Relaxed structures: Li2GeO3

Films of Li2GeO3 with (100) faces were cut to different thicknesses. Each has the bulk's composition, and bare surfaces. The in-plane lattice was held at the bulk's, and all atoms relaxed.

Li2GeO3 (Cmc21), relaxed in PBEsol (VASP):
{"group": "Cmc2_1", "cell": {"a": 9.616, "b": 5.464, "c": 4.852}, "sites": [["Ge", "4a", 0, 0.1795, 0.9977], ["Li", "8b", 0.1751, 0.3414, 0.4894], ["O", "4a", 0, 0.1362, 0.624], ["O", "8b", 0.1536, 0.3188, 0.0908]]}

The (100) surface of Li2GeO3 (Cmc21), 4.8 Å film, relaxed in PBEsol (VASP):
12
Lattice="5.4642 0 0 0 4.8517 0 0 0 16.3665" pbc="T T F"
Li 0.806 2.337 6.628
Li 4.658 4.763 6.628
O 0.982 0.463 6.71
O 4.482 2.889 6.71
Ge 1.747 0.009 8.183
O 3.486 0.61 8.183
Ge 3.717 2.435 8.183
O 1.979 3.036 8.183
O 0.982 0.463 9.656
Li 0.806 2.337 9.738
O 4.482 2.889 9.656
Li 4.658 4.763 9.738

The (100) surface of Li2GeO3 (Cmc21), 9.6 Å film, relaxed in PBEsol (VASP):
24
Lattice="5.4642 0 0 0 4.8517 0 0 0 21.1743" pbc="T T F"
Li 0.814 2.339 6.623
Li 4.651 4.765 6.623
O 0.962 0.472 6.704
O 4.502 2.898 6.704
O 3.481 0.607 8.138
O 1.984 3.033 8.138
Ge 1.75 0 8.153
Ge 3.714 2.426 8.153
O 1.014 0.432 9.654
O 4.45 2.858 9.654
Li 0.853 2.369 9.872
Li 4.611 4.795 9.872
Li 3.585 2.369 11.303
Li 1.879 4.795 11.303
O 3.746 0.432 11.52
O 1.718 2.858 11.52
Ge 4.482 0 13.021
O 0.748 0.607 13.036
Ge 0.982 2.426 13.021
O 4.716 3.033 13.036
O 3.695 0.472 14.471
O 1.77 2.898 14.471
Li 3.546 2.339 14.552
Li 1.918 4.765 14.552

The (100) surface of Li2GeO3 (Cmc21), 14.4 Å film, relaxed in PBEsol (VASP):
36
Lattice="5.4642 0 0 0 4.8517 0 0 0 25.9821" pbc="T T F"
Li 0.814 2.34 6.616
Li 4.65 4.766 6.616
O 0.963 0.472 6.696
O 4.501 2.898 6.696
Ge 1.749 0.001 8.147
O 3.48 0.609 8.134
Ge 3.715 2.427 8.147
O 1.984 3.034 8.134
O 1.01 0.435 9.647
O 4.455 2.86 9.647
Li 0.86 2.374 9.862
Li 4.605 4.799 9.862
Li 3.593 2.37 11.299
Li 1.871 4.796 11.299
O 3.728 0.437 11.511
O 1.736 2.863 11.511
O 0.747 0.598 12.991
Ge 0.978 2.412 12.991
O 4.717 3.024 12.991
Ge 4.486 4.838 12.991
O 3.728 0.437 14.471
O 1.736 2.863 14.471
Li 3.593 2.37 14.683
Li 1.871 4.796 14.683
Li 0.86 2.374 16.12
Li 4.605 4.799 16.12
O 1.01 0.435 16.335
O 4.455 2.86 16.335
Ge 1.749 0.001 17.835
O 3.48 0.609 17.848
Ge 3.715 2.427 17.835
O 1.984 3.034 17.848
O 0.963 0.472 19.286
O 4.501 2.898 19.286
Li 0.814 2.34 19.366
Li 4.65 4.766 19.366
